Monoclinic Cs2AuScH6 from first principles

This crystal was modelled from Cs2AuGaH6 (Cm) by replacing Ga by Sc.

Method
We optimised the atoms and lattice with plane-wave PBEsol in our DFT code, keeping the symmetry. For comparison we relaxed it with the hybrid HSE06 (our DFT code) and the machine-learned potential PET-OMat-S.

Computing times, on virtual CPUs of a shared Intel Xeon server
Method | k-points | One run
PBEsol (our DFT code) | 5×5×6 | 90 s on 1 CPU
rMS-RPBEl (VASP) | 5×5×6 | not given
r2SCAN (our DFT code) | 5×5×6 | 82 s on 1 CPU
DD-RSH-CAM (VASP) | 3×3×3 | not given
HSE06 (our DFT code) | 3×3×3 | 1.7 min on 1 CPU
PET-OMat-S | n/a | under 1 s on 1 CPU
One run is the wall time to compute the 10-atom cell from scratch, at fixed geometry with those k-points, plus any analysis of its bands, orbitals and charges, which differs between methods. One run of DD-RSH-CAM (VASP) leaves out the run for its permittivity. Semilocal runs correct the energies, forces and stresses of HSE06 (our DFT code) for a coarse k-mesh, and a single run's time leaves them out.

An atom moved by 2.2 Å as the cell relaxed, so its bonds may not be those that it was built with. The cell's proportions changed by 64% as it relaxed. The HSE06 k-mesh is coarse, which can put its gap about 0.05 eV off.

Structure
data_Cs2AuScH6
_symmetry_space_group_name_H-M 'Cm'
_symmetry_Int_Tables_number 8
_cell_length_a 8.791
_cell_length_b 11.433
_cell_length_c 5.425
_cell_angle_alpha 90
_cell_angle_beta 127.86
_cell_angle_gamma 90
loop_
_atom_site_label
_atom_site_fract_x
_atom_site_fract_y
_atom_site_fract_z
H1 0.8614 0 0.1511
H2 0.4919 0 0.1593
H3 0.3136 0 0.3511
H4 0.8275 0 0.6563
H5 0.1138 0.3267 0.6399
Sc1 0.5879 0 0.6307
Cs1 0.0694 0.2011 0.0941
Au1 0.7076 0 0.2324

Stability
At 0 K, PBEsol finds almost no stiffness against one strain, though HSE06 finds no imaginary vibration at the zone centre.

Properties
Method | Band gap (eV) | Formation energy (eV/atom) | Volume per atom (Å³) | Mean static permittivity
PBEsol | 2.09 | −0.256 | 21.52 | 7.6
HSE06 | 3.24 | −0.290 | 22.90 | n/a
PET-OMat-S | n/a | −0.261 | 22.92 | n/a

In PBEsol the gap is nearly direct; the conduction edge is mainly Sc d. The hybrid DD-RSH-CAM in the program VASP disagrees on the band gap, giving 4.73 eV.